CoCuO3 (C2/m)

The starting structure is a calculated one from the Alexandria database (agm003714970).

Method
r2SCAN: meta-GGA DFT (VASP), gave the structure
CHGNet 0.3.0: machine-learned potential, relaxed for itself

Computing times, on virtual CPUs of a shared Intel Xeon server
Method | k-points | One run
r2SCAN (VASP) | 9×9×7 | not given
r2SCAN (GPAW) | 9×9×7 | 7.2 min on 8 CPUs
TASK (VASP) | 9×9×7 | not given
HSE06 (VASP) | 5×5×4 | not given
CHGNet 0.3.0 | n/a | under 1 s on 1 CPU
PBEsol+DMFT (w2dynamics) | 8×8×8 | not given
One run is the wall time to compute the 10-atom cell from scratch, at fixed geometry with those k-points, plus any analysis of its bands, orbitals and charges, which differs between methods. DMFT's k-points and times are for primitive cells, which can have fewer atoms, and one run covers its bands and all the iterations of its loop.

A machine-learned potential finds that this structure, once disturbed, distorts and gains at least 50 meV per atom. The properties listed below are for a state with no moment on Co.

Structure
{"space_group": "C2/m (No. 12)", "abc_angstrom": [4.901, 8.298, 5.274], "angles": [90, 116.88, 90], "sites": [["O", "4i", 0.7411, 0, 0.2311], ["O", "8j", 0.2887, 0.1828, 0.2142], ["Co", "4g", 0, 0.3291, 0], ["Cu", "4i", 0.1916, 0, 0.3682]]}

Co has 6 O at 1.82 to 1.89 Å; Cu has 4 O at 1.88 to 1.99 Å.

Stability
At 0 K, CHGNet 0.3.0 finds it unstable against strain.

Properties
Property | Method and value
Formation energy (eV/atom) | r2SCAN gives −0.906
Volume per atom (Å³) | r2SCAN gives 9.57, CHGNet 0.3.0 gives 10.04

It has no band gap in r2SCAN. Dynamical mean-field theory (PBEsol+DMFT in w2dynamics; U = 8.1 eV and J = 0.88 eV on Co d; U = 9.4 eV and J = 0.98 eV on Cu d; a static U of 8 eV on O p) describes the paramagnet at 600 K. Such results depend on U and J, and some true Mott insulators stay metals. The paramagnet is a Fermi liquid. It has a mass enhancement of 2.4 and no large unscreened d moment.